Relaxed structures: HfZrO4

One point defect at a time was put into HfZrO4: O vacancy; Zr vacancy; Zr interstitial. The perfect cell has 24 atoms. Its lattice was held, and the atoms relaxed.

A neutral Zr interstitial in HfZrO4 (I41/a), 24-atom cell, relaxed in r2SCAN (VASP):
25
Lattice="-2.5331 2.5331 5.2012 2.5331 -2.5331 5.2012 5.0663 5.0663 0" pbc="T T T"
Hf 0 0 0.231
O 1.32 1.322 1.136
O 3.747 3.745 1.136
Zr 2.547 0.145 2.601
Hf 4.902 2.516 2.596
Hf 0.165 2.55 2.596
Zr 2.519 4.921 2.601
O 1.239 1.27 3.755
O 3.827 3.796 3.755
O 1.348 -1.324 4.085
O 3.738 1.329 4.062
O 1.329 3.737 4.062
O 3.719 6.39 4.085
Zr 0 0 5.008
Hf 2.533 2.533 5.31
O 1.233 1.243 6.333
O 3.834 3.824 6.333
O 3.75 1.289 6.601
O 1.316 3.777 6.601
O 1.379 -1.345 6.733
O 3.688 6.411 6.733
Zr 0 0 7.793
O 1.379 1.339 8.906
O 3.687 3.727 8.906
Zr 2.533 2.533 10.269
